Relaxed structures: PdNiGe

One point defect at a time was put into PdNiGe: Ni vacancy; Pd vacancy. The perfect cell has 24 atoms. Its lattice was held, and the atoms relaxed.

A neutral Ni vacancy in PdNiGe (P4/nmm), 24-atom cell, relaxed in PBE (Quantum ESPRESSO):
{"group": "I-4m2", "cell": {"a": 7.275, "c": 12.594}, "sites": [["Ge", "8i", 0, 0.2489, 0.3721], ["Ge", "8i", 0, 0.259, 0.87], ["Ni", "2c", 0, 0.5, 0.25], ["Ni", "4e", 0, 0, 0.2483], ["Ni", "8h", 0.2478, 0.2522, 0.75], ["Pd", "8i", 0, 0.2474, 0.0695], ["Pd", "8i", 0, 0.2525, 0.5708]]}

A neutral Pd vacancy in PdNiGe (P4/nmm), 24-atom cell, relaxed in PBE (Quantum ESPRESSO):
{"group": "I4mm", "cell": {"a": 7.275, "c": 12.594}, "sites": [["Ge", "2a", 0, 0, 0.1298], ["Ge", "2a", 0, 0, 0.6215], ["Ge", "4b", 0, 0.5, 0.1229], ["Ge", "8c", 0.2475, 0.2475, 0.3768], ["Ni", "8d", 0, 0.2482, 0.0007], ["Ni", "8d", 0, 0.2499, 0.4992], ["Pd", "2a", 0, 0, 0.8213], ["Pd", "4b", 0, 0.5, 0.3197], ["Pd", "8c", 0.2495, 0.2495, 0.1789]]}
